Relaxed structures: Zr3In2Ga

A uniaxial stress strained Zr3In2Ga along [100]. Positive strain is tensile. The atoms and the rest of the lattice relaxed, so that the only stress is the imposed one.

Zr3In2Ga (P4/mmm), relaxed in GAM (VASP):
{"group": "P4/mmm", "cell": {"a": 3.139, "c": 12.931}, "sites": [["Ga", "1d", 0.5, 0.5, 0.5], ["In", "2h", 0.5, 0.5, 0.1745], ["Zr", "1a", 0, 0, 0], ["Zr", "2g", 0, 0, 0.3512]]}

Zr3In2Ga (P4/mmm), relaxed in HSE06 (our DFT code):
{"group": "P4/mmm", "cell": {"a": 3.096, "c": 12.989}, "sites": [["Ga", "1d", 0.5, 0.5, 0.5], ["In", "2h", 0.5, 0.5, 0.1736], ["Zr", "1a", 0, 0, 0], ["Zr", "2g", 0, 0, 0.3501]]}

Zr3In2Ga (P4/mmm), -0.75% uniaxial strain along [100], relaxed in r2SCAN (our DFT code):
{"group": "Pmmm", "cell": {"a": 3.093, "b": 3.12, "c": 12.919}, "sites": [["Ga", "1h", 0.5, 0.5, 0.5], ["In", "2t", 0.5, 0.5, 0.1736], ["Zr", "1a", 0, 0, 0], ["Zr", "2q", 0, 0, 0.3503]]}

Zr3In2Ga (P4/mmm), -0.75% uniaxial strain along [100], relaxed in PBEsol (our DFT code):
{"group": "Pmmm", "cell": {"a": 3.06, "b": 3.087, "c": 12.797}, "sites": [["Ga", "1h", 0.5, 0.5, 0.5], ["In", "2t", 0.5, 0.5, 0.1737], ["Zr", "1a", 0, 0, 0], ["Zr", "2q", 0, 0, 0.3501]]}

Zr3In2Ga (P4/mmm), -0.75% uniaxial strain along [100], relaxed in GAM (VASP):
{"group": "Pmmm", "cell": {"a": 3.115, "b": 3.14, "c": 12.975}, "sites": [["Ga", "1h", 0.5, 0.5, 0.5], ["In", "2t", 0.5, 0.5, 0.1745], ["Zr", "1a", 0, 0, 0], ["Zr", "2q", 0, 0, 0.3512]]}

Zr3In2Ga (P4/mmm), -0.75% uniaxial strain along [100], relaxed in HSE06 (our DFT code):
{"group": "Pmmm", "cell": {"a": 3.073, "b": 3.098, "c": 13.025}, "sites": [["Ga", "1h", 0.5, 0.5, 0.5], ["In", "2t", 0.5, 0.5, 0.1736], ["Zr", "1a", 0, 0, 0], ["Zr", "2q", 0, 0, 0.3501]]}

Zr3In2Ga (P4/mmm), -1.5% uniaxial strain along [100], relaxed in r2SCAN (our DFT code):
{"group": "Pmmm", "cell": {"a": 3.069, "b": 3.123, "c": 12.956}, "sites": [["Ga", "1h", 0.5, 0.5, 0.5], ["In", "2t", 0.5, 0.5, 0.1737], ["Zr", "1a", 0, 0, 0], ["Zr", "2q", 0, 0, 0.3503]]}

Zr3In2Ga (P4/mmm), -1.5% uniaxial strain along [100], relaxed in PBEsol (our DFT code):
{"group": "Pmmm", "cell": {"a": 3.037, "b": 3.088, "c": 12.847}, "sites": [["Ga", "1h", 0.5, 0.5, 0.5], ["In", "2t", 0.5, 0.5, 0.1738], ["Zr", "1a", 0, 0, 0], ["Zr", "2q", 0, 0, 0.3503]]}

Zr3In2Ga (P4/mmm), -1.5% uniaxial strain along [100], relaxed in GAM (VASP):
{"group": "Pmmm", "cell": {"a": 3.092, "b": 3.14, "c": 13.026}, "sites": [["Ga", "1h", 0.5, 0.5, 0.5], ["In", "2t", 0.5, 0.5, 0.1746], ["Zr", "1a", 0, 0, 0], ["Zr", "2q", 0, 0, 0.3512]]}

Zr3In2Ga (P4/mmm), -1.5% uniaxial strain along [100], relaxed in HSE06 (our DFT code):
{"group": "Pmmm", "cell": {"a": 3.049, "b": 3.1, "c": 13.062}, "sites": [["Ga", "1h", 0.5, 0.5, 0.5], ["In", "2t", 0.5, 0.5, 0.1737], ["Zr", "1a", 0, 0, 0], ["Zr", "2q", 0, 0, 0.3501]]}

Zr3In2Ga (P4/mmm), -2.25% uniaxial strain along [100], relaxed in r2SCAN (our DFT code):
{"group": "Pmmm", "cell": {"a": 3.046, "b": 3.127, "c": 12.996}, "sites": [["Ga", "1h", 0.5, 0.5, 0.5], ["In", "2t", 0.5, 0.5, 0.1738], ["Zr", "1a", 0, 0, 0], ["Zr", "2q", 0, 0, 0.3504]]}

Zr3In2Ga (P4/mmm), -2.25% uniaxial strain along [100], relaxed in PBEsol (our DFT code):
{"group": "Pmmm", "cell": {"a": 3.014, "b": 3.085, "c": 12.921}, "sites": [["Ga", "1h", 0.5, 0.5, 0.5], ["In", "2t", 0.5, 0.5, 0.1741], ["Zr", "1a", 0, 0, 0], ["Zr", "2q", 0, 0, 0.3506]]}

Zr3In2Ga (P4/mmm), -2.25% uniaxial strain along [100], relaxed in GAM (VASP):
{"group": "Pmmm", "cell": {"a": 3.068, "b": 3.137, "c": 13.087}, "sites": [["Ga", "1h", 0.5, 0.5, 0.5], ["In", "2t", 0.5, 0.5, 0.1747], ["Zr", "1a", 0, 0, 0], ["Zr", "2q", 0, 0, 0.3514]]}

Zr3In2Ga (P4/mmm), -2.25% uniaxial strain along [100], relaxed in HSE06 (our DFT code):
{"group": "Pmmm", "cell": {"a": 3.026, "b": 3.1, "c": 13.113}, "sites": [["Ga", "1h", 0.5, 0.5, 0.5], ["In", "2t", 0.5, 0.5, 0.1738], ["Zr", "1a", 0, 0, 0], ["Zr", "2q", 0, 0, 0.3502]]}

Zr3In2Ga (P4/mmm), -2.25% uniaxial strain along [100], other dimensions held, relaxed in r2SCAN (our DFT code):
{"group": "Pmmm", "cell": {"a": 3.046, "b": 3.116, "c": 12.882}, "sites": [["Ga", "1h", 0.5, 0.5, 0.5], ["In", "2t", 0.5, 0.5, 0.1737], ["Zr", "1a", 0, 0, 0], ["Zr", "2q", 0, 0, 0.3502]]}

Zr3In2Ga (P4/mmm), -2.25% uniaxial strain along [100], other dimensions held, relaxed in PBEsol (our DFT code):
{"group": "Pmmm", "cell": {"a": 3.014, "b": 3.083, "c": 12.756}, "sites": [["Ga", "1h", 0.5, 0.5, 0.5], ["In", "2t", 0.5, 0.5, 0.1738], ["Zr", "1a", 0, 0, 0], ["Zr", "2q", 0, 0, 0.3501]]}

Zr3In2Ga (P4/mmm), -2.25% uniaxial strain along [100], other dimensions held, relaxed in GAM (VASP):
{"group": "Pmmm", "cell": {"a": 3.068, "b": 3.139, "c": 12.93}, "sites": [["Ga", "1h", 0.5, 0.5, 0.5], ["In", "2t", 0.5, 0.5, 0.1745], ["Zr", "1a", 0, 0, 0], ["Zr", "2q", 0, 0, 0.351]]}

Zr3In2Ga (P4/mmm), -2.25% uniaxial strain along [100], other dimensions held, relaxed in HSE06 (our DFT code):
{"group": "Pmmm", "cell": {"a": 3.026, "b": 3.096, "c": 12.989}, "sites": [["Ga", "1h", 0.5, 0.5, 0.5], ["In", "2t", 0.5, 0.5, 0.1736], ["Zr", "1a", 0, 0, 0], ["Zr", "2q", 0, 0, 0.3499]]}
